Relaxed structures: Ti2O3

Films of Ti2O3 with (100) faces were cut to different thicknesses. Each has the bulk's composition, and bare surfaces. The in-plane lattice was held at the bulk's, and all atoms relaxed.

The (100) surface of Ti2O3 (Pnma), 7.9 Å film, relaxed in PBE (Quantum ESPRESSO):
20
Lattice="2.85 0 0 0 8.1953 0 0 0 20.2054" pbc="T T F"
O 0.713 7.188 6.219
O 0.713 1.637 6.843
O 2.138 4.45 6.899
Ti 2.138 0.143 7.112
Ti 0.713 5.737 7.365
Ti 2.138 2.747 7.841
O 2.138 6.656 8.556
O 2.138 1.001 8.99
O 0.713 3.564 9.107
Ti 0.713 7.851 9.585
Ti 2.138 3.754 10.62
O 2.138 7.662 11.098
O 0.713 5.099 11.216
O 0.713 2.559 11.65
Ti 0.713 6.845 12.365
Ti 2.138 1.639 12.841
Ti 0.713 4.241 13.094
O 0.713 0.353 13.307
O 2.138 5.735 13.362
O 2.138 3.091 13.986
